Trigonal Zn7S4Te3 from first principles

The starting structure is that of ZnS (F-43m), with 3/7 of the S replaced by Te in one ordered arrangement.

Structure relaxed by r2SCAN in our DFT code. Also run on that structure: the hybrid HSE06 (our DFT code).

Computing times, on virtual CPUs of a shared AMD EPYC server
Method | k-points | One run
r2SCAN (our DFT code) | 7×7×7 | 2.5 min on 2 CPUs
r2SCAN+rVV10 (our DFT code) | 7×7×7 | 1.7 min on 1 CPU
HISS (our DFT code) | 4×4×4 | 59 s on 4 CPUs
HSE06 (our DFT code) | 4×4×4 | 85 s on 4 CPUs
One run is the wall time to compute the 14-atom cell from scratch, at fixed geometry with those k-points, plus any analysis of its bands, orbitals and charges, which differs between methods. Semilocal runs correct the energies, forces and stresses of HSE06 (our DFT code) for a coarse k-mesh, and a single run's time leaves them out.

Spin-orbit coupling is left out of the properties listed below, though the crystal holds Te. The formation energy's elemental references include the S8 molecule. For the thermal conductivity, force constants were fitted to randomly displaced supercells, with k-meshes of their own, for the phonons' Boltzmann equation with three-phonon, four-phonon and isotope scattering. The crystal is perfect, ordered and at its 0 K volume, and conduction and scattering by electrons are left out. With r2SCAN or PBEsol, half of about 90 measured crystals came within a fifth and nine in ten within a factor of 2, not counting the softest and most anharmonic, for which no value is given. A random alloy can conduct several times less than an ordered one, and tens of times less if its masses differ widely. A learned potential lacks long-range dipole forces, and is typically 10 to 25% from DFT. The HSE06 k-mesh is coarse, which can put its gap about 0.1 eV off.

The crystal is trigonal (R3m). Its primitive cell in extended XYZ format, in Å:
14
Lattice="2.0194 3.4977 0 -2.0194 3.4977 0 0 -2.3318 23.0609" pbc="T T T"
S 0 4.664 20.151
S 0 0 17.144
S 0 2.332 14.136
S 0 4.664 11.129
Zn 0 4.664 22.47
Zn 0 0 19.482
Zn 0 2.332 16.473
Zn 0 4.664 13.467
Zn 0 0 10.456
Zn 0 2.332 6.758
Zn 0 4.664 3.086
Te 0 0 7.817
Te 0 2.332 4.147
Te 0 4.664 0.476

Property | r2SCAN | HSE06
Band gap (eV) | 0.66 | 1.14
Formation energy (eV/atom) | −0.734 | n/a
Volume per atom (Å³) | 23.27 | n/a
Mean lattice thermal conductivity at 300 K (W/(m K)) | 7.87 | n/a

In r2SCAN the gap is direct; the valence edge is mainly Te p; the conduction edge is mainly Zn s and S s. Local-orbital LDA in the program CP2K disagrees on the band gap, giving 0.04 eV. vdW-DF3-opt1 typically makes a semiconductor's gap 1.2 eV too narrow. VdW-DF3-opt1 in the program Quantum ESPRESSO disagrees on the band gap, giving 0.05 eV.

At 0 K, r2SCAN finds no imaginary vibration at the zone centre.